Relaxed structures: AlB3AsSb3

In AlB3AsSb3, every B atom was replaced by Ga or In. Each began in the structure of AlB3AsSb3, and the atoms and the lattice relaxed within its symmetry.

AlB3AsSb3 (Pmm2), relaxed in HSE06 (our DFT code):
{"group": "Pmm2", "cell": {"a": 3.767, "b": 7.546, "c": 5.41}, "sites": [["Al", "1a", 0, 0, 0.2164], ["As", "1c", 0.5, 0, 0.943], ["B", "1b", 0, 0.5, 0.2646], ["B", "2h", 0.5, 0.2516, 0.7588], ["Sb", "1d", 0.5, 0.5, 0.0215], ["Sb", "2g", 0, 0.2653, 0.5185]]}

AlB3AsSb3 (Pmm2), relaxed in PBEsol (our DFT code):
{"group": "Pmm2", "cell": {"a": 3.762, "b": 7.535, "c": 5.405}, "sites": [["Al", "1a", 0, 0, 0.216], ["As", "1c", 0.5, 0, 0.9419], ["B", "1b", 0, 0.5, 0.2645], ["B", "2h", 0.5, 0.2515, 0.7591], ["Sb", "1d", 0.5, 0.5, 0.0218], ["Sb", "2g", 0, 0.2654, 0.5188]]}

AlB3AsSb3 (Pmm2), relaxed in r2SCAN (our DFT code):
{"group": "Pmm2", "cell": {"a": 3.782, "b": 7.578, "c": 5.427}, "sites": [["Al", "1a", 0, 0, 0.2156], ["As", "1c", 0.5, 0, 0.9443], ["B", "1b", 0, 0.5, 0.2653], ["B", "2h", 0.5, 0.251, 0.7587], ["Sb", "1d", 0.5, 0.5, 0.0216], ["Sb", "2g", 0, 0.2646, 0.5178]]}

AlB3AsSb3 (Pmm2), relaxed in LDA (GPAW):
{"group": "Pmm2", "cell": {"a": 3.727, "b": 7.47, "c": 5.357}, "sites": [["Al", "1a", 0, 0, 0.2171], ["As", "1c", 0.5, 0, 0.9418], ["B", "1b", 0, 0.5, 0.2642], ["B", "2h", 0.5, 0.2522, 0.7588], ["Sb", "1d", 0.5, 0.5, 0.0217], ["Sb", "2g", 0, 0.2658, 0.5188]]}

AlB3AsSb3 (Pmm2), relaxed in r2SCAN+D4 (our DFT code):
{"group": "Pmm2", "cell": {"a": 3.769, "b": 7.552, "c": 5.41}, "sites": [["Al", "1a", 0, 0, 0.2156], ["As", "1c", 0.5, 0, 0.9442], ["B", "1b", 0, 0.5, 0.2651], ["B", "2h", 0.5, 0.2511, 0.7589], ["Sb", "1d", 0.5, 0.5, 0.0217], ["Sb", "2g", 0, 0.2646, 0.5178]]}

AlB3AsSb3 (Pmm2), relaxed in HISS+SOC (our DFT code):
{"group": "Pmm2", "cell": {"a": 3.749, "b": 7.51, "c": 5.393}, "sites": [["Al", "1a", 0, 0, 0.2167], ["As", "1c", 0.5, 0, 0.9434], ["B", "1b", 0, 0.5, 0.2645], ["B", "2h", 0.5, 0.2517, 0.7586], ["Sb", "1d", 0.5, 0.5, 0.0213], ["Sb", "2g", 0, 0.2654, 0.5184]]}

AlGa3AsSb3 (Pmm2), relaxed in HSE06 (our DFT code):
{"group": "Pmm2", "cell": {"a": 4.265, "b": 8.539, "c": 6.013}, "sites": [["Al", "1a", 0, 0, 0.2228], ["As", "1c", 0.5, 0, 0.9996], ["Ga", "1b", 0, 0.5, 0.2594], ["Ga", "2h", 0.5, 0.2375, 0.7586], ["Sb", "1d", 0.5, 0.5, 0.0012], ["Sb", "2g", 0, 0.2424, 0.4998]]}

AlGa3AsSb3 (Pmm2), relaxed in LDA (GPAW):
{"group": "Pmm2", "cell": {"a": 4.213, "b": 8.433, "c": 5.928}, "sites": [["Al", "1a", 0, 0, 0.2224], ["As", "1c", 0.5, 0, 0.9991], ["Ga", "1b", 0, 0.5, 0.2598], ["Ga", "2h", 0.5, 0.2387, 0.7583], ["Sb", "1d", 0.5, 0.5, 0.0017], ["Sb", "2g", 0, 0.2428, 0.5002]]}

AlIn3AsSb3 (Pmm2), relaxed in LDA (GPAW):
{"group": "Pmm2", "cell": {"a": 4.4, "b": 8.866, "c": 6.207}, "sites": [["Al", "1a", 0, 0, 0.2259], ["As", "1c", 0.5, 0, 0.0238], ["In", "1b", 0, 0.5, 0.2595], ["In", "2h", 0.5, 0.2313, 0.7596], ["Sb", "1d", 0.5, 0.5, 0.9913], ["Sb", "2g", 0, 0.2329, 0.4902]]}

AlIn3AsSb3 (Pmm2), relaxed in r2SCAN+D4 (our DFT code):
{"group": "Pmm2", "cell": {"a": 4.454, "b": 8.978, "c": 6.285}, "sites": [["Al", "1a", 0, 0, 0.2266], ["As", "1c", 0.5, 0, 0.026], ["In", "1b", 0, 0.5, 0.2588], ["In", "2h", 0.5, 0.2303, 0.7596], ["Sb", "1d", 0.5, 0.5, 0.9904], ["Sb", "2g", 0, 0.232, 0.4895]]}

AlIn3AsSb3 (Pmm2), relaxed in HISS+SOC (our DFT code):
{"group": "Pmm2", "cell": {"a": 4.435, "b": 8.93, "c": 6.281}, "sites": [["Al", "1a", 0, 0, 0.2272], ["As", "1c", 0.5, 0, 0.0233], ["In", "1b", 0, 0.5, 0.2586], ["In", "2h", 0.5, 0.2312, 0.7592], ["Sb", "1d", 0.5, 0.5, 0.9917], ["Sb", "2g", 0, 0.2327, 0.4904]]}
